Crystal record: MgZnGa3AlO8 (R3m)

This crystal was built from Cd2Ga3AlO8 (R-3m; itself made from CdGa2O4 by substitution) by replacing Cd by Zn, then replacing 50% of the Zn by Mg in an ordered pattern.

Method
Structure relaxed by PBEsol in the program VASP. Also run on that structure: the hybrid HSE06@PBE (GPAW). Relaxed separately: the machine-learned potential SevenNet-l3i5+D3(BJ).

Computing times, on virtual CPUs of a shared server
Method | k-points | One run
PBEsol (VASP) | 6×6×6 | not given
HSE06@PBE (GPAW) | 3×3×3 | 2.4 min on 4 CPUs
SevenNet-l3i5+D3(BJ) | n/a | 1 s on 1 CPU
One run is the wall time to compute the 14-atom cell from scratch, at fixed geometry with those k-points, plus any analysis of its bands, orbitals and charges, which differs between methods.

Properties
Property | Method and value
Band gap (eV) | PBEsol gives 3.13, HSE06@PBE gives 4.96
Formation energy (eV/atom) | PBEsol gives −2.277, SevenNet-l3i5+D3(BJ) gives −2.236
Volume per atom (Å³) | PBEsol gives 10.20, SevenNet-l3i5+D3(BJ) gives 10.33
Bulk modulus (GPa) | SevenNet-l3i5+D3(BJ) gives 177
Harmonic-mean electron mass (m_e) | PBEsol gives 0.278

In PBEsol the gap is indirect; the valence edge is mainly O p.

Stability
At 0 K, SevenNet-l3i5+D3(BJ) finds no imaginary vibration at the zone centre.

Structure
{"space_group": "R3m (No. 160, hexagonal axes)", "abc_angstrom": [5.883, 5.883, 14.288], "angles": [90, 90, 120], "sites": [["O", "9b", 0.1842, 0.3684, 0.0827], ["O", "9b", 0.0357, 0.5179, 0.2507], ["O", "3a", 0, 0, 0.7383], ["O", "3a", 0, 0, 0.2614], ["Al", "3a", 0, 0, 0.4991], ["Ga", "9b", 0.0016, 0.5008, 0.0002], ["Mg", "3a", 0, 0, 0.1245], ["Zn", "3a", 0, 0, 0.8757]]}

Mg has 4 O at 1.96 to 1.97 Å; Al has 6 O at 1.93 to 1.94 Å; Zn has 4 O at 1.96 to 1.97 Å.